Relaxed structures: SbNbO4

Biaxial strain was applied to SbNbO4 in the (001) plane. Positive strain is tensile. The atoms and the rest of the lattice relaxed, so that the only stress is the imposed one.

SbNbO4 (Cmc21), relaxed in SG4 (VASP):
{"group": "Cmc2_1", "cell": {"a": 3.911, "b": 14.731, "c": 5.721}, "sites": [["Nb", "4a", 0, 0.4087, 0.9683], ["O", "4a", 0, 0.1022, 0.3843], ["O", "4a", 0, 0.3017, 0.1573], ["O", "4a", 0, 0.3225, 0.6806], ["O", "4a", 0, 0.4885, 0.2153], ["Sb", "4a", 0, 0.1727, 0.0417]]}

SbNbO4 (Cmc21), -1.6% biaxial strain in the (001) plane, relaxed in HSE06 (our DFT code):
{"group": "Cmc2_1", "cell": {"a": 3.851, "b": 14.467, "c": 5.927}, "sites": [["Nb", "4a", 0, 0.4097, 0.5298], ["O", "4a", 0, 0.1005, 0.1175], ["O", "4a", 0, 0.3023, 0.3527], ["O", "4a", 0, 0.3218, 0.8127], ["O", "4a", 0, 0.4899, 0.2944], ["Sb", "4a", 0, 0.1701, 0.4456]]}

SbNbO4 (Cmc21), -1.6% biaxial strain in the (001) plane, relaxed in PBEsol (our DFT code):
{"group": "Cmc2_1", "cell": {"a": 3.85, "b": 14.53, "c": 5.825}, "sites": [["Nb", "4a", 0, 0.4097, 0.9695], ["O", "4a", 0, 0.1004, 0.3827], ["O", "4a", 0, 0.3017, 0.155], ["O", "4a", 0, 0.3217, 0.6836], ["O", "4a", 0, 0.4884, 0.2156], ["Sb", "4a", 0, 0.1715, 0.041]]}

SbNbO4 (Cmc21), -1.6% biaxial strain in the (001) plane, relaxed in r2SCAN (our DFT code):
{"group": "Cmc2_1", "cell": {"a": 3.867, "b": 14.47, "c": 5.891}, "sites": [["Nb", "4a", 0, 0.409, 0.9716], ["O", "4a", 0, 0.1009, 0.3833], ["O", "4a", 0, 0.2997, 0.1478], ["O", "4a", 0, 0.3237, 0.6817], ["O", "4a", 0, 0.4877, 0.2147], ["Sb", "4a", 0, 0.1681, 0.0483]]}

SbNbO4 (Cmc21), -1.6% biaxial strain in the (001) plane, relaxed in SG4 (VASP):
{"group": "Cmc2_1", "cell": {"a": 3.849, "b": 14.496, "c": 5.815}, "sites": [["Nb", "4a", 0, 0.4094, 0.5305], ["O", "4a", 0, 0.1011, 0.1178], ["O", "4a", 0, 0.3016, 0.3442], ["O", "4a", 0, 0.3213, 0.8165], ["O", "4a", 0, 0.4888, 0.2854], ["Sb", "4a", 0, 0.1709, 0.4583]]}

SbNbO4 (Cmc21), -0.8% biaxial strain in the (001) plane, relaxed in HSE06 (our DFT code):
{"group": "Cmc2_1", "cell": {"a": 3.882, "b": 14.585, "c": 5.872}, "sites": [["Nb", "4a", 0, 0.4092, 0.53], ["O", "4a", 0, 0.1012, 0.1165], ["O", "4a", 0, 0.3021, 0.3517], ["O", "4a", 0, 0.3226, 0.8147], ["O", "4a", 0, 0.4894, 0.2934], ["Sb", "4a", 0, 0.1709, 0.4463]]}

SbNbO4 (Cmc21), -0.8% biaxial strain in the (001) plane, relaxed in PBEsol (our DFT code):
{"group": "Cmc2_1", "cell": {"a": 3.881, "b": 14.649, "c": 5.776}, "sites": [["Nb", "4a", 0, 0.4094, 0.9689], ["O", "4a", 0, 0.101, 0.3837], ["O", "4a", 0, 0.3018, 0.1559], ["O", "4a", 0, 0.3223, 0.6821], ["O", "4a", 0, 0.4882, 0.216], ["Sb", "4a", 0, 0.1725, 0.0409]]}

SbNbO4 (Cmc21), -0.8% biaxial strain in the (001) plane, relaxed in r2SCAN (our DFT code):
{"group": "Cmc2_1", "cell": {"a": 3.898, "b": 14.587, "c": 5.838}, "sites": [["Nb", "4a", 0, 0.4086, 0.5287], ["O", "4a", 0, 0.1016, 0.1157], ["O", "4a", 0, 0.2996, 0.3514], ["O", "4a", 0, 0.3245, 0.8202], ["O", "4a", 0, 0.4874, 0.2844], ["Sb", "4a", 0, 0.1689, 0.4522]]}

SbNbO4 (Cmc21), -0.8% biaxial strain in the (001) plane, relaxed in SG4 (VASP):
{"group": "Cmc2_1", "cell": {"a": 3.88, "b": 14.614, "c": 5.766}, "sites": [["Nb", "4a", 0, 0.409, 0.9689], ["O", "4a", 0, 0.1016, 0.3833], ["O", "4a", 0, 0.3016, 0.1567], ["O", "4a", 0, 0.3219, 0.682], ["O", "4a", 0, 0.4886, 0.215], ["Sb", "4a", 0, 0.1719, 0.0415]]}

SbNbO4 (Cmc21), +0.8% biaxial strain in the (001) plane, relaxed in HSE06 (our DFT code):
{"group": "Cmc2_1", "cell": {"a": 3.945, "b": 14.82, "c": 5.777}, "sites": [["Nb", "4a", 0, 0.4084, 0.5305], ["O", "4a", 0, 0.1026, 0.1148], ["O", "4a", 0, 0.302, 0.3503], ["O", "4a", 0, 0.3242, 0.8181], ["O", "4a", 0, 0.4887, 0.2925], ["Sb", "4a", 0, 0.1724, 0.4463]]}

SbNbO4 (Cmc21), +0.8% biaxial strain in the (001) plane, relaxed in PBEsol (our DFT code):
{"group": "Cmc2_1", "cell": {"a": 3.943, "b": 14.885, "c": 5.689}, "sites": [["Nb", "4a", 0, 0.4088, 0.9676], ["O", "4a", 0, 0.1021, 0.3856], ["O", "4a", 0, 0.3021, 0.1573], ["O", "4a", 0, 0.3233, 0.6795], ["O", "4a", 0, 0.4882, 0.2156], ["Sb", "4a", 0, 0.1744, 0.0418]]}

SbNbO4 (Cmc21), +0.8% biaxial strain in the (001) plane, relaxed in r2SCAN (our DFT code):
{"group": "Cmc2_1", "cell": {"a": 3.961, "b": 14.823, "c": 5.745}, "sites": [["Nb", "4a", 0, 0.4079, 0.9705], ["O", "4a", 0, 0.1028, 0.3861], ["O", "4a", 0, 0.2996, 0.1498], ["O", "4a", 0, 0.3258, 0.6767], ["O", "4a", 0, 0.4871, 0.2163], ["Sb", "4a", 0, 0.1705, 0.048]]}

SbNbO4 (Cmc21), +0.8% biaxial strain in the (001) plane, relaxed in SG4 (VASP):
{"group": "Cmc2_1", "cell": {"a": 3.943, "b": 14.85, "c": 5.681}, "sites": [["Nb", "4a", 0, 0.4085, 0.9676], ["O", "4a", 0, 0.1027, 0.3851], ["O", "4a", 0, 0.302, 0.158], ["O", "4a", 0, 0.3229, 0.6796], ["O", "4a", 0, 0.4885, 0.2146], ["Sb", "4a", 0, 0.1738, 0.0424]]}

SbNbO4 (Cmc21), +1.6% biaxial strain in the (001) plane, relaxed in HSE06 (our DFT code):
{"group": "Cmc2_1", "cell": {"a": 3.976, "b": 14.938, "c": 5.733}, "sites": [["Nb", "4a", 0, 0.408, 0.5308], ["O", "4a", 0, 0.1033, 0.1141], ["O", "4a", 0, 0.302, 0.3497], ["O", "4a", 0, 0.3249, 0.8198], ["O", "4a", 0, 0.4884, 0.2922], ["Sb", "4a", 0, 0.1731, 0.446]]}

SbNbO4 (Cmc21), +1.6% biaxial strain in the (001) plane, relaxed in PBEsol (our DFT code):
{"group": "Cmc2_1", "cell": {"a": 3.975, "b": 15.003, "c": 5.65}, "sites": [["Nb", "4a", 0, 0.4086, 0.967], ["O", "4a", 0, 0.1027, 0.3864], ["O", "4a", 0, 0.3023, 0.1579], ["O", "4a", 0, 0.3238, 0.6783], ["O", "4a", 0, 0.4882, 0.2151], ["Sb", "4a", 0, 0.1752, 0.0427]]}

SbNbO4 (Cmc21), +1.6% biaxial strain in the (001) plane, relaxed in r2SCAN (our DFT code):
{"group": "Cmc2_1", "cell": {"a": 3.993, "b": 14.94, "c": 5.702}, "sites": [["Nb", "4a", 0, 0.4076, 0.9702], ["O", "4a", 0, 0.1035, 0.3869], ["O", "4a", 0, 0.2996, 0.1503], ["O", "4a", 0, 0.3265, 0.6752], ["O", "4a", 0, 0.487, 0.2164], ["Sb", "4a", 0, 0.1713, 0.0484]]}

SbNbO4 (Cmc21), +1.6% biaxial strain in the (001) plane, relaxed in SG4 (VASP):
{"group": "Cmc2_1", "cell": {"a": 3.974, "b": 14.968, "c": 5.643}, "sites": [["Nb", "4a", 0, 0.4083, 0.9671], ["O", "4a", 0, 0.1032, 0.3859], ["O", "4a", 0, 0.3022, 0.1584], ["O", "4a", 0, 0.3235, 0.6784], ["O", "4a", 0, 0.4885, 0.2144], ["Sb", "4a", 0, 0.1747, 0.0433]]}

SbNbO4 (Cmc21), +1.6% biaxial strain in the (001) plane, other dimensions held, relaxed in HSE06 (our DFT code):
{"group": "Cmc2_1", "cell": {"a": 3.976, "b": 14.938, "c": 5.822}, "sites": [["Nb", "4a", 0, 0.4084, 0.5319], ["O", "4a", 0, 0.1031, 0.1151], ["O", "4a", 0, 0.3036, 0.3505], ["O", "4a", 0, 0.3235, 0.8152], ["O", "4a", 0, 0.4896, 0.2992], ["Sb", "4a", 0, 0.174, 0.4406]]}

SbNbO4 (Cmc21), +1.6% biaxial strain in the (001) plane, other dimensions held, relaxed in PBEsol (our DFT code):
{"group": "Cmc2_1", "cell": {"a": 3.975, "b": 15.003, "c": 5.731}, "sites": [["Nb", "4a", 0, 0.4092, 0.9654], ["O", "4a", 0, 0.1026, 0.3851], ["O", "4a", 0, 0.3045, 0.1581], ["O", "4a", 0, 0.3217, 0.6838], ["O", "4a", 0, 0.4903, 0.2062], ["Sb", "4a", 0, 0.1767, 0.0488]]}

SbNbO4 (Cmc21), +1.6% biaxial strain in the (001) plane, other dimensions held, relaxed in r2SCAN (our DFT code):
{"group": "Cmc2_1", "cell": {"a": 3.993, "b": 14.94, "c": 5.789}, "sites": [["Nb", "4a", 0, 0.4081, 0.969], ["O", "4a", 0, 0.1033, 0.3859], ["O", "4a", 0, 0.3013, 0.1497], ["O", "4a", 0, 0.325, 0.6798], ["O", "4a", 0, 0.4883, 0.2092], ["Sb", "4a", 0, 0.1722, 0.0538]]}

SbNbO4 (Cmc21), +1.6% biaxial strain in the (001) plane, other dimensions held, relaxed in SG4 (VASP):
{"group": "Cmc2_1", "cell": {"a": 3.974, "b": 14.968, "c": 5.722}, "sites": [["Nb", "4a", 0, 0.4089, 0.9655], ["O", "4a", 0, 0.1032, 0.3848], ["O", "4a", 0, 0.3042, 0.1585], ["O", "4a", 0, 0.3216, 0.6834], ["O", "4a", 0, 0.4904, 0.206], ["Sb", "4a", 0, 0.176, 0.0491]]}
